Tetragonal Ca2La4Sn2AsN from first principles

This crystal was built from CaLa2SnN (P4/mmm) by replacing 50% of the N by C in an ordered pattern, then replacing C by As.

Structure relaxed by r2SCAN in our DFT code. Relaxed separately: the hybrid HSE06 (our DFT code), PBEsol (our DFT code) and the machine-learned potential SevenNet-l3i5.

Computing times, on virtual CPUs of a shared AMD EPYC server
Method | k-points | One run
r2SCAN (our DFT code) | 6×6×6 | 81 s on 1 CPU
r2SCAN (VASP) | 6×6×6 | not given
PBEsol (our DFT code) | 6×6×6 | 49 s on 1 CPU
r2SCAN (our DFT code, second run) | 6×6×6 | 54 s on 1 CPU
MS0 (VASP) | 6×6×6 | not given
HSE06 (our DFT code) | 6×6×6 | 92 s on 8 CPUs
HISS (our DFT code) | 6×6×6 | 84 s on 8 CPUs
SevenNet-l3i5 | n/a | under 1 s on 1 CPU
One run is the wall time to compute the 10-atom cell from scratch, at fixed geometry with those k-points, plus any analysis of its bands, orbitals and charges, which differs between methods.

A machine-learned potential finds that this structure, once disturbed, distorts and gains at least 29 meV per atom. HSE06 tends to make a metal's bands too wide and its moments too large, so a GGA is often nearer to measurement. The density of states is a broadened average over interpolated bands, and can be 20% or more from the value at the Fermi level itself.

Property | Method and value
Formation energy (eV/atom) | r2SCAN gives −1.006, HSE06 gives −0.946, PBEsol gives −0.877, SevenNet-l3i5 gives −0.913
Volume per atom (Å³) | r2SCAN gives 29.97, HSE06 gives 29.90, PBEsol gives 28.89, SevenNet-l3i5 gives 29.99
Density of states at E_F (states/eV per atom) | r2SCAN gives 0.59, HSE06 gives 0.46, PBEsol gives 0.61
Highest phonon at Γ (cm⁻¹) | r2SCAN gives 362, HSE06 gives 364, PBEsol gives 368, SevenNet-l3i5 gives 380

It has no band gap in r2SCAN, and the states at the Fermi level are mainly La d. It has none in HSE06 or HISS either.

At 0 K, r2SCAN finds it unstable, with imaginary vibration at the zone centre (down to 36i cm⁻¹).

The crystal is tetragonal (I4/mmm). Its primitive cell in fractional coordinates:
a, b, c = 7.458, 7.458, 7.458 Å; α, β, γ = 92.65°, 61.52°, 61.52°
As 0 0.25 0.25
N 0 0.75 0.75
Ca 0 0.9849 0.9849
Ca 0 0.5151 0.5151
Sn 0.5 0 0.5
Sn 0.5 0.5 0
La 0 0.5151 0.9849
La 0 0.9849 0.5151
La 0.5302 0.9849 0.9849
La 0.4698 0.5151 0.5151